Relaxed structures: TiCrAlC

A uniaxial stress strained TiCrAlC along [0001]. Positive strain is tensile. The atoms and the rest of the lattice relaxed, so that the only stress is the imposed one.

TiCrAlC (P3m1), relaxed in PBEsol (Quantum ESPRESSO):
{"group": "P3m1", "cell": {"a": 2.916, "c": 26.194}, "sites": [["Al", "1b", "1/3", "2/3", 0.3728], ["Al", "1b", "1/3", "2/3", 0.8728], ["Al", "1c", "2/3", "1/3", 0.123], ["Al", "1c", "2/3", "1/3", 0.6227], ["C", "1a", 0, 0, 0.2558], ["C", "1a", 0, 0, 0.506], ["C", "1a", 0, 0, 0.7558], ["C", "1a", 0, 0, 0.9903], ["Cr", "1b", "1/3", "2/3", 0.5443], ["Cr", "1c", "2/3", "1/3", 0.2943], ["Cr", "1c", "2/3", "1/3", 0.7941], ["Cr", "1c", "2/3", "1/3", 0.9518], ["Ti", "1b", "1/3", "2/3", 0.0359], ["Ti", "1b", "1/3", "2/3", 0.2102], ["Ti", "1b", "1/3", "2/3", 0.71], ["Ti", "1c", "2/3", "1/3", 0.4602]]}

TiCrAlC (P3m1), -3% uniaxial strain along [0001], relaxed in PBEsol (Quantum ESPRESSO):
{"group": "P3m1", "cell": {"a": 2.939, "c": 25.407}, "sites": [["Al", "1b", "1/3", "2/3", 0.373], ["Al", "1b", "1/3", "2/3", 0.8728], ["Al", "1c", "2/3", "1/3", 0.1228], ["Al", "1c", "2/3", "1/3", 0.6231], ["C", "1a", 0, 0, 0.2556], ["C", "1a", 0, 0, 0.5061], ["C", "1a", 0, 0, 0.756], ["C", "1a", 0, 0, 0.99], ["Cr", "1b", "1/3", "2/3", 0.5449], ["Cr", "1c", "2/3", "1/3", 0.2947], ["Cr", "1c", "2/3", "1/3", 0.7949], ["Cr", "1c", "2/3", "1/3", 0.9509], ["Ti", "1b", "1/3", "2/3", 0.0358], ["Ti", "1b", "1/3", "2/3", 0.2098], ["Ti", "1b", "1/3", "2/3", 0.7098], ["Ti", "1c", "2/3", "1/3", 0.4599]]}

TiCrAlC (P3m1), -1.5% uniaxial strain along [0001], relaxed in PBEsol (Quantum ESPRESSO):
{"group": "P3m1", "cell": {"a": 2.927, "c": 25.8}, "sites": [["Al", "1b", "1/3", "2/3", 0.3729], ["Al", "1b", "1/3", "2/3", 0.8728], ["Al", "1c", "2/3", "1/3", 0.1229], ["Al", "1c", "2/3", "1/3", 0.6229], ["C", "1a", 0, 0, 0.2557], ["C", "1a", 0, 0, 0.506], ["C", "1a", 0, 0, 0.7559], ["C", "1a", 0, 0, 0.9902], ["Cr", "1b", "1/3", "2/3", 0.5446], ["Cr", "1c", "2/3", "1/3", 0.2945], ["Cr", "1c", "2/3", "1/3", 0.7945], ["Cr", "1c", "2/3", "1/3", 0.9514], ["Ti", "1b", "1/3", "2/3", 0.0359], ["Ti", "1b", "1/3", "2/3", 0.21], ["Ti", "1b", "1/3", "2/3", 0.7099], ["Ti", "1c", "2/3", "1/3", 0.46]]}

TiCrAlC (P3m1), +1.5% uniaxial strain along [0001], relaxed in PBEsol (Quantum ESPRESSO):
{"group": "P3m1", "cell": {"a": 2.907, "c": 26.586}, "sites": [["Al", "1b", "1/3", "2/3", 0.3727], ["Al", "1b", "1/3", "2/3", 0.8729], ["Al", "1c", "2/3", "1/3", 0.1231], ["Al", "1c", "2/3", "1/3", 0.6225], ["C", "1a", 0, 0, 0.2559], ["C", "1a", 0, 0, 0.506], ["C", "1a", 0, 0, 0.7558], ["C", "1a", 0, 0, 0.9904], ["Cr", "1b", "1/3", "2/3", 0.5441], ["Cr", "1c", "2/3", "1/3", 0.2941], ["Cr", "1c", "2/3", "1/3", 0.7938], ["Cr", "1c", "2/3", "1/3", 0.9521], ["Ti", "1b", "1/3", "2/3", 0.0358], ["Ti", "1b", "1/3", "2/3", 0.2105], ["Ti", "1b", "1/3", "2/3", 0.7102], ["Ti", "1c", "2/3", "1/3", 0.4603]]}

TiCrAlC (P3m1), +3% uniaxial strain along [0001], relaxed in PBEsol (Quantum ESPRESSO):
{"group": "P3m1", "cell": {"a": 2.898, "c": 26.979}, "sites": [["Al", "1b", "1/3", "2/3", 0.3725], ["Al", "1b", "1/3", "2/3", 0.8729], ["Al", "1c", "2/3", "1/3", 0.1232], ["Al", "1c", "2/3", "1/3", 0.6223], ["C", "1a", 0, 0, 0.2559], ["C", "1a", 0, 0, 0.506], ["C", "1a", 0, 0, 0.7558], ["C", "1a", 0, 0, 0.9904], ["Cr", "1b", "1/3", "2/3", 0.5438], ["Cr", "1c", "2/3", "1/3", 0.2939], ["Cr", "1c", "2/3", "1/3", 0.7935], ["Cr", "1c", "2/3", "1/3", 0.9524], ["Ti", "1b", "1/3", "2/3", 0.0357], ["Ti", "1b", "1/3", "2/3", 0.2107], ["Ti", "1b", "1/3", "2/3", 0.7103], ["Ti", "1c", "2/3", "1/3", 0.4605]]}

TiCrAlC (P3m1), +3% uniaxial strain along [0001], other dimensions held, relaxed in PBEsol (Quantum ESPRESSO):
{"group": "P3m1", "cell": {"a": 2.916, "c": 26.979}, "sites": [["Al", "1b", "1/3", "2/3", 0.3725], ["Al", "1b", "1/3", "2/3", 0.8729], ["Al", "1c", "2/3", "1/3", 0.1231], ["Al", "1c", "2/3", "1/3", 0.6223], ["C", "1a", 0, 0, 0.2559], ["C", "1a", 0, 0, 0.506], ["C", "1a", 0, 0, 0.7558], ["C", "1a", 0, 0, 0.9903], ["Cr", "1b", "1/3", "2/3", 0.5436], ["Cr", "1c", "2/3", "1/3", 0.2937], ["Cr", "1c", "2/3", "1/3", 0.7934], ["Cr", "1c", "2/3", "1/3", 0.9525], ["Ti", "1b", "1/3", "2/3", 0.0354], ["Ti", "1b", "1/3", "2/3", 0.2109], ["Ti", "1b", "1/3", "2/3", 0.7106], ["Ti", "1c", "2/3", "1/3", 0.4608]]}
